Relaxed structures: La2RhSe

Films of La2RhSe with (11-20) faces were cut to different thicknesses. Each has the bulk's composition, and bare surfaces. Indices refer to the conventional cell of the ordered crystal (R-3m). The in-plane lattice was held at the bulk's, and all atoms relaxed.

The (11-20) surface of La2RhSe (R-3m), 4.1 Å film, relaxed in r2SCAN:
8
Lattice="7.7212 -0.005 0 -2.2613 6.8825 0 0 0 15.0602" pbc="T T F"
Se 3.861 -0.002 6.292
Rh -1.131 3.441 6.683
La 1.288 1.671 6.869
La 4.172 5.207 6.869
La 5.303 1.765 8.191
La 0.157 5.112 8.191
Rh 0 0 8.377
Se 2.73 3.439 8.768

The (11-20) surface of La2RhSe (R-3m), 4.1 Å film, relaxed in PBEsol:
8
Lattice="7.6232 0.0009 0 -2.2274 6.7793 0 0 0 15.0602" pbc="T T F"
Se 3.812 0 6.33
Rh -1.114 3.39 6.708
La 1.27 1.676 6.832
La 4.126 5.104 6.832
La 5.239 1.714 8.228
La 0.157 5.066 8.228
Rh 0 0 8.352
Se 2.698 3.39 8.73

The (11-20) surface of La2RhSe (R-3m), 6.2 Å film, relaxed in r2SCAN:
12
Lattice="7.7212 -0.005 0 -2.2613 6.8825 0 0 0 17.1204" pbc="T T F"
Se 3.861 -0.002 6.245
La 1.032 1.831 6.649
La 4.428 5.046 6.649
Rh -1.131 3.441 7.091
Rh 0 0 8.56
La 5.215 1.435 8.56
Se 2.73 3.439 8.56
La 0.245 5.442 8.56
Rh -1.131 3.441 10.029
La 1.032 1.831 10.471
La 4.428 5.046 10.471
Se 3.861 -0.002 10.876

The (11-20) surface of La2RhSe (R-3m), 6.2 Å film, relaxed in PBEsol:
12
Lattice="7.6232 0.0009 0 -2.2274 6.7793 0 0 0 17.1204" pbc="T T F"
Se 3.812 0 6.258
La 1.038 1.802 6.672
La 4.358 4.978 6.672
Rh -1.114 3.39 7.113
Rh 0 0 8.56
La 5.125 1.428 8.56
Se 2.698 3.39 8.56
La 0.271 5.353 8.56
Rh -1.114 3.39 10.007
La 1.038 1.802 10.449
La 4.358 4.978 10.449
Se 3.812 0 10.862

The (11-20) surface of La2RhSe (R-3m), 8.2 Å film, relaxed in r2SCAN:
16
Lattice="7.7212 -0.005 0 -2.2613 6.8825 0 0 0 19.1806" pbc="T T F"
Se 3.861 -0.002 6.405
Rh -1.131 3.441 6.504
La 1.201 1.653 6.712
La 4.259 5.224 6.712
La 5.372 1.836 8.344
La 0.088 5.042 8.344
Rh 0 0 8.434
Se 2.73 3.439 8.544
Se 3.861 -0.002 10.637
Rh -1.131 3.441 10.746
La 1.218 1.601 10.837
La 4.242 5.277 10.837
La 5.39 1.783 12.469
La 0.07 5.095 12.469
Rh 0 0 12.677
Se 2.73 3.439 12.775

The (11-20) surface of La2RhSe (R-3m), 8.2 Å film, relaxed in PBEsol:
16
Lattice="7.6232 0.0009 0 -2.2274 6.7793 0 0 0 19.1806" pbc="T T F"
Se 3.812 0 6.455
Rh -1.114 3.39 6.558
La 1.183 1.651 6.734
La 4.212 5.129 6.734
La 5.298 1.785 8.397
La 0.098 4.995 8.397
Rh 0 0 8.48
Se 2.698 3.39 8.565
Se 3.812 0 10.616
Rh -1.114 3.39 10.701
La 1.212 1.605 10.783
La 4.184 5.175 10.783
La 5.326 1.74 12.447
La 0.07 5.041 12.447
Rh 0 0 12.623
Se 2.698 3.39 12.726
